Relaxed structures: MgScHfFe

One point defect at a time was put into MgScHfFe: Mg vacancy; Hf-on-Fe antisite; Hf interstitial. The perfect cell has 32 atoms. Its lattice was held, and the atoms relaxed.

MgScHfFe (P4mm), relaxed in PBEsol:
{"group": "P4mm", "cell": {"a": 3.049, "c": 8.07}, "sites": [["Fe", "1b", 0.5, 0.5, 0.1962], ["Hf", "1a", 0, 0, 0.3803], ["Mg", "1b", 0.5, 0.5, 0.6867], ["Sc", "1a", 0, 0, 0.9991]]}

A neutral Mg vacancy in MgScHfFe (P4mm), 32-atom cell, spin-polarized, relaxed in r2SCAN:
{"group": "I4mm", "cell": {"a": 8.672, "c": 16.405}, "sites": [["Fe", "2a", 0, 0, 0.4037], ["Fe", "2a", 0, 0, 0.8965], ["Fe", "4b", 0, 0.5, 0.4], ["Fe", "8c", 0.2498, 0.2498, 0.9004], ["Hf", "8d", 0, 0.2492, 0.314], ["Hf", "8d", 0, 0.2515, 0.8086], ["Mg", "2a", 0, 0, 0.6577], ["Mg", "4b", 0, 0.5, 0.1572], ["Mg", "8c", 0.2415, 0.2415, 0.1571], ["Sc", "8d", 0, 0.2499, 0.9972], ["Sc", "8d", 0, 0.2513, 0.503]]}

A neutral Mg vacancy in MgScHfFe (P4mm), 32-atom cell, spin-polarized, relaxed in PBEsol:
{"group": "I4mm", "cell": {"a": 8.623, "c": 16.139}, "sites": [["Fe", "2a", 0, 0, 0.4052], ["Fe", "2a", 0, 0, 0.8971], ["Fe", "4b", 0, 0.5, 0.4017], ["Fe", "8c", 0.2498, 0.2498, 0.9022], ["Hf", "8d", 0, 0.2501, 0.3134], ["Hf", "8d", 0, 0.2506, 0.8067], ["Mg", "2a", 0, 0, 0.6569], ["Mg", "4b", 0, 0.5, 0.1567], ["Mg", "8c", 0.2397, 0.2397, 0.1567], ["Sc", "8d", 0, 0.2493, 0.9971], ["Sc", "8d", 0, 0.2517, 0.5034]]}

A neutral Hf-on-Fe antisite in MgScHfFe (P4mm), 32-atom cell, relaxed in r2SCAN:
{"group": "I4mm", "cell": {"a": 8.672, "c": 16.405}, "sites": [["Fe", "2a", 0, 0, 0.8998], ["Fe", "4b", 0, 0.5, 0.4028], ["Fe", "8c", 0.2487, 0.2487, 0.4021], ["Hf", "2a", 0, 0, 0.4023], ["Hf", "8d", 0, 0.246, 0.809], ["Hf", "8d", 0, 0.2672, 0.3057], ["Mg", "2a", 0, 0, 0.1634], ["Mg", "2a", 0, 0, 0.6516], ["Mg", "4b", 0, 0.5, 0.1567], ["Mg", "8c", 0.2498, 0.2498, 0.1567], ["Sc", "8d", 0, 0.2447, 0.9998], ["Sc", "8d", 0, 0.2669, 0.5053]]}

A neutral Hf-on-Fe antisite in MgScHfFe (P4mm), 32-atom cell, relaxed in PBEsol:
{"group": "I4mm", "cell": {"a": 8.623, "c": 16.139}, "sites": [["Fe", "2a", 0, 0, 0.899], ["Fe", "4b", 0, 0.5, 0.4038], ["Fe", "8c", 0.2475, 0.2475, 0.4029], ["Hf", "2a", 0, 0, 0.4028], ["Hf", "8d", 0, 0.2448, 0.8076], ["Hf", "8d", 0, 0.2689, 0.3056], ["Mg", "2a", 0, 0, 0.1638], ["Mg", "2a", 0, 0, 0.6511], ["Mg", "4b", 0, 0.5, 0.1561], ["Mg", "8c", 0.2496, 0.2496, 0.1565], ["Sc", "8d", 0, 0.2441, 0], ["Sc", "8d", 0, 0.2672, 0.5058]]}
